Relaxed structures: Ti5Pt4NiGe5

Hydrostatic pressure was applied to Ti5Pt4NiGe5. The atoms and the lattice relaxed at each pressure.

Ti5Pt4NiGe5 (R3m), relaxed in PBEsol (VASP):
{"group": "R3m", "cell": {"a": 4.143, "c": 50.777}, "sites": [["Ge", "3a", 0, 0, 0.097], ["Ge", "3a", 0, 0, 0.3012], ["Ge", "3a", 0, 0, 0.4988], ["Ge", "3a", 0, 0, 0.7023], ["Ge", "3a", 0, 0, 0.9], ["Ni", "3a", 0, 0, 0.0498], ["Pt", "3a", 0, 0, 0.2506], ["Pt", "3a", 0, 0, 0.4483], ["Pt", "3a", 0, 0, 0.6518], ["Pt", "3a", 0, 0, 0.8494], ["Ti", "3a", 0, 0, 0.0026], ["Ti", "3a", 0, 0, 0.2], ["Ti", "3a", 0, 0, 0.3979], ["Ti", "3a", 0, 0, 0.6012], ["Ti", "3a", 0, 0, 0.7989]]}

Ti5Pt4NiGe5 (R3m), at 1.5 GPa, relaxed in r2SCAN (VASP):
{"group": "R3m", "cell": {"a": 4.152, "c": 50.897}, "sites": [["Ge", "3a", 0, 0, 0.1], ["Ge", "3a", 0, 0, 0.2977], ["Ge", "3a", 0, 0, 0.5012], ["Ge", "3a", 0, 0, 0.6988], ["Ge", "3a", 0, 0, 0.903], ["Ni", "3a", 0, 0, 0.9501], ["Pt", "3a", 0, 0, 0.1506], ["Pt", "3a", 0, 0, 0.3483], ["Pt", "3a", 0, 0, 0.5517], ["Pt", "3a", 0, 0, 0.7494], ["Ti", "3a", 0, 0, 0.2011], ["Ti", "3a", 0, 0, 0.3988], ["Ti", "3a", 0, 0, 0.6021], ["Ti", "3a", 0, 0, 0.8], ["Ti", "3a", 0, 0, 0.9974]]}

Ti5Pt4NiGe5 (R3m), at 1.5 GPa, relaxed in PBEsol (VASP):
{"group": "R3m", "cell": {"a": 4.13, "c": 50.631}, "sites": [["Ge", "3a", 0, 0, 0.1], ["Ge", "3a", 0, 0, 0.2976], ["Ge", "3a", 0, 0, 0.5012], ["Ge", "3a", 0, 0, 0.6988], ["Ge", "3a", 0, 0, 0.903], ["Ni", "3a", 0, 0, 0.9502], ["Pt", "3a", 0, 0, 0.1506], ["Pt", "3a", 0, 0, 0.3482], ["Pt", "3a", 0, 0, 0.5517], ["Pt", "3a", 0, 0, 0.7494], ["Ti", "3a", 0, 0, 0.2012], ["Ti", "3a", 0, 0, 0.3988], ["Ti", "3a", 0, 0, 0.6021], ["Ti", "3a", 0, 0, 0.8], ["Ti", "3a", 0, 0, 0.9973]]}

Ti5Pt4NiGe5 (R3m), at 3 GPa, relaxed in r2SCAN (VASP):
{"group": "R3m", "cell": {"a": 4.14, "c": 50.755}, "sites": [["Ge", "3a", 0, 0, 0.097], ["Ge", "3a", 0, 0, 0.3012], ["Ge", "3a", 0, 0, 0.4988], ["Ge", "3a", 0, 0, 0.7023], ["Ge", "3a", 0, 0, 0.9], ["Ni", "3a", 0, 0, 0.0499], ["Pt", "3a", 0, 0, 0.2506], ["Pt", "3a", 0, 0, 0.4483], ["Pt", "3a", 0, 0, 0.6518], ["Pt", "3a", 0, 0, 0.8494], ["Ti", "3a", 0, 0, 0.0027], ["Ti", "3a", 0, 0, 0.2], ["Ti", "3a", 0, 0, 0.3979], ["Ti", "3a", 0, 0, 0.6012], ["Ti", "3a", 0, 0, 0.7988]]}

Ti5Pt4NiGe5 (R3m), at 3 GPa, relaxed in PBEsol (VASP):
{"group": "R3m", "cell": {"a": 4.118, "c": 50.49}, "sites": [["Ge", "3a", 0, 0, 0.097], ["Ge", "3a", 0, 0, 0.3012], ["Ge", "3a", 0, 0, 0.4988], ["Ge", "3a", 0, 0, 0.7024], ["Ge", "3a", 0, 0, 0.9], ["Ni", "3a", 0, 0, 0.0498], ["Pt", "3a", 0, 0, 0.2507], ["Pt", "3a", 0, 0, 0.4483], ["Pt", "3a", 0, 0, 0.6518], ["Pt", "3a", 0, 0, 0.8494], ["Ti", "3a", 0, 0, 0.0027], ["Ti", "3a", 0, 0, 0.2], ["Ti", "3a", 0, 0, 0.3978], ["Ti", "3a", 0, 0, 0.6013], ["Ti", "3a", 0, 0, 0.7988]]}

Ti5Pt4NiGe5 (R3m), at 6 GPa, relaxed in r2SCAN (VASP):
{"group": "R3m", "cell": {"a": 4.118, "c": 50.488}, "sites": [["Ge", "3a", 0, 0, 0.0969], ["Ge", "3a", 0, 0, 0.3012], ["Ge", "3a", 0, 0, 0.4988], ["Ge", "3a", 0, 0, 0.7024], ["Ge", "3a", 0, 0, 0.9], ["Ni", "3a", 0, 0, 0.0499], ["Pt", "3a", 0, 0, 0.2506], ["Pt", "3a", 0, 0, 0.4483], ["Pt", "3a", 0, 0, 0.6518], ["Pt", "3a", 0, 0, 0.8494], ["Ti", "3a", 0, 0, 0.0028], ["Ti", "3a", 0, 0, 0.2], ["Ti", "3a", 0, 0, 0.3978], ["Ti", "3a", 0, 0, 0.6013], ["Ti", "3a", 0, 0, 0.7988]]}

Ti5Pt4NiGe5 (R3m), at 6 GPa, relaxed in PBEsol (VASP):
{"group": "R3m", "cell": {"a": 4.096, "c": 50.225}, "sites": [["Ge", "3a", 0, 0, 0.1], ["Ge", "3a", 0, 0, 0.2975], ["Ge", "3a", 0, 0, 0.5013], ["Ge", "3a", 0, 0, 0.6988], ["Ge", "3a", 0, 0, 0.9031], ["Ni", "3a", 0, 0, 0.9502], ["Pt", "3a", 0, 0, 0.1506], ["Pt", "3a", 0, 0, 0.3481], ["Pt", "3a", 0, 0, 0.5518], ["Pt", "3a", 0, 0, 0.7493], ["Ti", "3a", 0, 0, 0.2012], ["Ti", "3a", 0, 0, 0.3987], ["Ti", "3a", 0, 0, 0.6022], ["Ti", "3a", 0, 0, 0.7999], ["Ti", "3a", 0, 0, 0.9972]]}
